Trigonal AgFe2Al3O8 from first principles

The starting structure is that of LiRh3Fe2O8 (R3m), with Rh replaced by Al, and Li replaced by Ag.

VASP relaxed the atoms and the lattice in PBE+U, with PBE PAW potentials (O, Al, Fe_pv, Ag), a 520 eV cutoff, Gaussian smearing of 0.05 eV, U = 5.3 eV on Fe d and 5×5×5 k-points along the computed cell's own vectors. r2SCAN was run once at that geometry, with no U, from the same starting spins. The spins are collinear and spin–orbit coupling is left out, so no moment has an orbital part. An atom's moment is the part within a sphere round it, so the atoms' moments needn't add up to the cell's. In a test, such moments on V to Ni lay typically 0.2 to 0.4 μB from measured ordered moments. In a test, a search of spin orders like the one below ended with antiparallel spins for three in four known antiferromagnets, and with parallel ones for seven in eight ferromagnets.

Computing times, on virtual CPUs of a shared Intel Xeon server
Method | k-points | Work | Runs | Total CPU time
PBE+U (VASP) | 5×5×5 | 1 cell of 14 atoms, relaxed | 9 | 2.8 h
r2SCAN (VASP) | 5×5×5 | 1 cell of 14 atoms, fixed geometry | 1 | 16 min
A total includes any relaxation, mostly from another method's geometry, and further runs for band edges, spin states, other properties or references, whose cells and meshes can differ.

A machine-learned potential finds that the relaxed structure, once disturbed, distorts and gains about 6 meV per atom or more. The PBE+U formation energy is against the pure elements, each relaxed by the same method but with no U on Fe. It includes the fitted corrections of Wang et al. (2021) that the Materials Project uses: −0.687 eV for each O and −2.256 eV for each Fe. In a test on known compounds, such values lay typically 0.05 eV per atom from measured enthalpies, and over 0.18 in one case of ten. It doesn't show whether the crystal is stable against other compounds.

The crystal is trigonal (R3m). Its 14-atom cell in fractional coordinates:
a, b, c = 6.05, 6.05, 6.05 Å; α, β, γ = 57.82°, 57.82°, 57.82°
O 0.3991 0.3991 0.3991
O 0.3843 0.3843 0.8185
O 0.8185 0.3843 0.3843
O 0.3843 0.8185 0.3843
O 0.8598 0.8598 0.8598
O 0.8702 0.8702 0.4081
O 0.4081 0.8702 0.8702
O 0.8702 0.4081 0.8702
Al 0.6224 0.6224 0.1324
Al 0.1324 0.6224 0.6224
Al 0.6224 0.1324 0.6224
Fe 0.6184 0.6184 0.6184
Fe 0.9987 0.9987 0.9987
Ag 0.2613 0.2613 0.2613

Spin moments in μB, in the same order of atoms:
PBE+U: 0.00 0.11 0.11 0.11 −0.07 −0.06 −0.06 −0.06 0.00 0.00 0.00 4.22 −4.24 −0.04
r2SCAN: 0.02 0.14 0.14 0.14 −0.09 −0.10 −0.10 −0.10 0.00 0.00 0.00 4.00 −4.04 0.01

Net spin moment of the 14-atom cell: PBE+U gives 0.00 μB, r2SCAN gives 0.00 μB
Formation energy: PBE+U gives −2.358 eV/atom
Volume: PBE+U gives 10.62 Å³ per atom

In PBE+U the state given has antiparallel spins that cancel, and a gap at the computed k-points. Its spins started with sizes of 5 μB on Fe. The crystal was first relaxed from a start with parallel spins, and two other patterns of signs were then tried at that geometry. The lower lay 44 meV per atom of Fe below the first state, so it was relaxed in its turn and is the one given. The first had parallel spins, with a net moment of 10.00 μB for this cell. An order that wasn't tried may lie lower. The relaxation kept the symmetry of the atoms and their starting spins. Any distortions of under 0.02 Å were then averaged out.